Relaxed structures: Ta2TiC3

One point defect at a time was put into Ta2TiC3: C vacancy (next to 6 Ta); Ta vacancy. The perfect cell has 24 atoms. Its lattice was held, and the atoms relaxed.

A neutral C vacancy (next to 6 Ta) in Ta2TiC3 (P-3m1), 24-atom cell, relaxed in PBE (VASP):
{"group": "P-3m1", "cell": {"a": 6.281, "c": 7.661}, "sites": [["C", "2d", "1/3", "2/3", 0.3317], ["C", "3e", 0, 0.5, 0], ["C", "6i", 0.1664, 0.3329, 0.6635], ["Ta", "2d", "1/3", "2/3", 0.831], ["Ta", "6i", 0.1694, 0.3387, 0.1724], ["Ti", "1b", 0, 0, 0.5], ["Ti", "3f", 0, 0.5, 0.5]]}

A neutral Ta vacancy in Ta2TiC3 (P-3m1), 24-atom cell, relaxed in PBE (VASP):
{"group": "P3m1", "cell": {"a": 6.281, "c": 7.661}, "sites": [["C", "1a", 0, 0, 0.998], ["C", "1b", "1/3", "2/3", 0.3366], ["C", "1c", "2/3", "1/3", 0.6649], ["C", "3d", 0.1626, 0.3253, 0.6602], ["C", "3d", 0.3325, 0.1662, 0.336], ["C", "3d", 0.503, 0.0061, 0.0041], ["Ta", "1c", "2/3", "1/3", 0.1806], ["Ta", "3d", 0.1694, 0.3388, 0.1633], ["Ta", "3d", 0.3317, 0.1659, 0.8278], ["Ti", "1a", 0, 0, 0.4939], ["Ti", "3d", 0.0069, 0.5035, 0.5076]]}
